Relaxed structures: Nb3Mn2Co7

In Nb3Mn2Co7, one Co atom in 21 (6-fold site) was replaced by Rh or Pt. All runs used one cell of 36 atoms, in which the atoms and the lattice relaxed.

Nb3Mn2Co7 (C2/m), spin-polarized, relaxed in r2SCAN:
{"group": "C2/m", "cell": {"a": 8.343, "b": 4.817, "c": 8.256, "beta": 109.67}, "sites": [["Co", "2d", 0, 0.5, 0.5], ["Co", "4i", 0.0888, 0.5, 0.2599], ["Co", "8j", 0.1644, 0.2468, 0.74], ["Mn", "4i", 0.1659, 0.5, 0.9977], ["Nb", "2a", 0, 0, 0], ["Nb", "4i", 0.1436, 0, 0.4308]]}

Nb3Mn2Co7 (C2/m), spin-polarized, relaxed in PBEsol:
{"group": "C2/m", "cell": {"a": 8.076, "b": 4.662, "c": 8.099, "beta": 109.4}, "sites": [["Co", "2d", 0, 0.5, 0.5], ["Co", "4i", 0.0844, 0.5, 0.2498], ["Co", "8j", 0.1673, 0.2482, 0.7501], ["Mn", "4i", 0.1654, 0.5, 0.9959], ["Nb", "2a", 0, 0, 0], ["Nb", "4i", 0.1362, 0, 0.4086]]}

Rh substituting for Co (6-fold site) in Nb3Mn2Co7 (C2/m), 1 in 21, spin-polarized, relaxed in r2SCAN:
{"group": "C2/m", "cell": {"a": 8.343, "b": 14.449, "c": 8.33, "beta": 109.52}, "sites": [["Co", "4h", 0, 0.1668, 0.5], ["Co", "4i", 0.0892, 0.5, 0.2517], ["Co", "8j", 0.0892, 0.1671, 0.2607], ["Co", "8j", 0.1634, 0.0822, 0.7393], ["Co", "8j", 0.165, 0.2509, 0.7395], ["Co", "8j", 0.169, 0.4139, 0.7483], ["Mn", "4i", 0.1677, 0.5, 0.9976], ["Mn", "8j", 0.1643, 0.1675, 0.9955], ["Nb", "2a", 0, 0, 0], ["Nb", "4g", 0, 0.334, 0], ["Nb", "4i", 0.1441, 0, 0.4309], ["Nb", "8j", 0.1431, 0.3334, 0.4298], ["Rh", "2d", 0, 0.5, 0.5]]}

Rh substituting for Co (6-fold site) in Nb3Mn2Co7 (C2/m), 1 in 21, spin-polarized, relaxed in PBEsol:
{"group": "C2/m", "cell": {"a": 8.081, "b": 13.996, "c": 8.172, "beta": 109.24}, "sites": [["Co", "4h", 0, 0.1676, 0.5], ["Co", "4i", 0.0816, 0.5, 0.24], ["Co", "8j", 0.0845, 0.1673, 0.2502], ["Co", "8j", 0.1658, 0.0829, 0.7493], ["Co", "8j", 0.168, 0.2504, 0.7504], ["Co", "8j", 0.1714, 0.4155, 0.7595], ["Mn", "4i", 0.1702, 0.5, 0.9992], ["Mn", "8j", 0.163, 0.1681, 0.994], ["Nb", "2a", 0, 0, 0], ["Nb", "4g", 0, 0.3338, 0], ["Nb", "4i", 0.133, 0, 0.4065], ["Nb", "8j", 0.1364, 0.3322, 0.4053], ["Rh", "2d", 0, 0.5, 0.5]]}

Pt substituting for Co (6-fold site) in Nb3Mn2Co7 (C2/m), 1 in 21, spin-polarized, relaxed in r2SCAN:
{"group": "C2/m", "cell": {"a": 8.337, "b": 14.438, "c": 8.365, "beta": 109.45}, "sites": [["Co", "4h", 0, 0.1671, 0.5], ["Co", "4i", 0.0897, 0.5, 0.2494], ["Co", "8j", 0.0895, 0.1675, 0.2607], ["Co", "8j", 0.1626, 0.082, 0.7397], ["Co", "8j", 0.1656, 0.2507, 0.7404], ["Co", "8j", 0.1704, 0.4133, 0.7508], ["Mn", "4i", 0.1683, 0.5, 0.9976], ["Mn", "8j", 0.1633, 0.1677, 0.9949], ["Nb", "2a", 0, 0, 0], ["Nb", "4g", 0, 0.3341, 0], ["Nb", "4i", 0.1429, 0, 0.4294], ["Nb", "8j", 0.143, 0.333, 0.4281], ["Pt", "2d", 0, 0.5, 0.5]]}

Pt substituting for Co (6-fold site) in Nb3Mn2Co7 (C2/m), 1 in 21, spin-polarized, relaxed in PBEsol:
{"group": "C2/m", "cell": {"a": 8.089, "b": 14.009, "c": 8.189, "beta": 109.23}, "sites": [["Co", "4h", 0, 0.168, 0.5], ["Co", "4i", 0.0812, 0.5, 0.2376], ["Co", "8j", 0.0844, 0.1674, 0.2501], ["Co", "8j", 0.1653, 0.0829, 0.7489], ["Co", "8j", 0.1685, 0.2502, 0.7509], ["Co", "8j", 0.1725, 0.4153, 0.7621], ["Mn", "4i", 0.1707, 0.5, 0.0004], ["Mn", "8j", 0.1628, 0.168, 0.9938], ["Nb", "2a", 0, 0, 0], ["Nb", "4g", 0, 0.3335, 0], ["Nb", "4i", 0.131, 0, 0.4051], ["Nb", "8j", 0.1366, 0.3313, 0.4037], ["Pt", "2d", 0, 0.5, 0.5]]}
